Relaxed structures: LiV2O4

A uniaxial stress strained LiV2O4 along [001]. Positive strain is tensile. Indices refer to the conventional cell of the ordered crystal (P21/m). The atoms and the rest of the lattice relaxed, so that the only stress is the imposed one.

LiV2O4 (P21/m), spin-polarized, relaxed in PBE (Quantum ESPRESSO):
{"group": "P2_1/m", "cell": {"a": 5.037, "b": 5.795, "c": 5.299, "beta": 91.25}, "sites": [["Li", "2e", 0.2064, 0.25, 0.9421], ["O", "2e", 0.1524, 0.75, 0.3028], ["O", "2e", 0.169, 0.25, 0.2989], ["O", "4f", 0.3373, 0.0095, 0.6982], ["V", "2c", 0, 0, 0.5], ["V", "2e", 0.4848, 0.75, 0.5174]]}

LiV2O4 (P21/m), -1.5% uniaxial strain along [001], spin-polarized, relaxed in PBE (Quantum ESPRESSO):
{"group": "P2_1/m", "cell": {"a": 5.044, "b": 5.802, "c": 5.217, "beta": 91.54}, "sites": [["Li", "2e", 0.2054, 0.25, 0.9412], ["O", "2e", 0.1506, 0.75, 0.2992], ["O", "2e", 0.169, 0.25, 0.2985], ["O", "4f", 0.3384, 0.009, 0.7007], ["V", "2c", 0, 0, 0.5], ["V", "2e", 0.4835, 0.75, 0.5168]]}

LiV2O4 (P21/m), -3% uniaxial strain along [001], spin-polarized, relaxed in PBE (Quantum ESPRESSO):
{"group": "P2_1/m", "cell": {"a": 5.054, "b": 5.809, "c": 5.136, "beta": 91.68}, "sites": [["Li", "2e", 0.2051, 0.25, 0.9401], ["O", "2e", 0.1496, 0.75, 0.2959], ["O", "2e", 0.1694, 0.25, 0.2983], ["O", "4f", 0.3391, 0.0086, 0.703], ["V", "2c", 0, 0, 0.5], ["V", "2e", 0.4822, 0.75, 0.5166]]}

LiV2O4 (P21/m), -4.5% uniaxial strain along [001], spin-polarized, relaxed in PBE (Quantum ESPRESSO):
{"group": "P2_1/m", "cell": {"a": 5.057, "b": 5.816, "c": 5.066, "beta": 91.79}, "sites": [["Li", "2e", 0.061, 0.25, 0.7951], ["O", "2e", 0.2927, 0.25, 0.1486], ["O", "2e", 0.2983, 0.75, 0.1701], ["O", "4f", 0.2947, 0.0081, 0.6604], ["V", "2b", 0.5, 0, 0], ["V", "2e", 0.4835, 0.75, 0.5193]]}

LiV2O4 (P21/m), -4.5% uniaxial strain along [001], other dimensions held, spin-polarized, relaxed in PBE (Quantum ESPRESSO):
{"group": "P2_1/m", "cell": {"a": 5.035, "b": 5.796, "c": 5.061, "beta": 91.14}, "sites": [["Li", "2e", 0.2, 0.25, 0.9385], ["O", "2e", 0.1515, 0.75, 0.2916], ["O", "2e", 0.1712, 0.25, 0.2975], ["O", "4f", 0.3375, 0.0081, 0.7062], ["V", "2c", 0, 0, 0.5], ["V", "2e", 0.4811, 0.75, 0.5162]]}
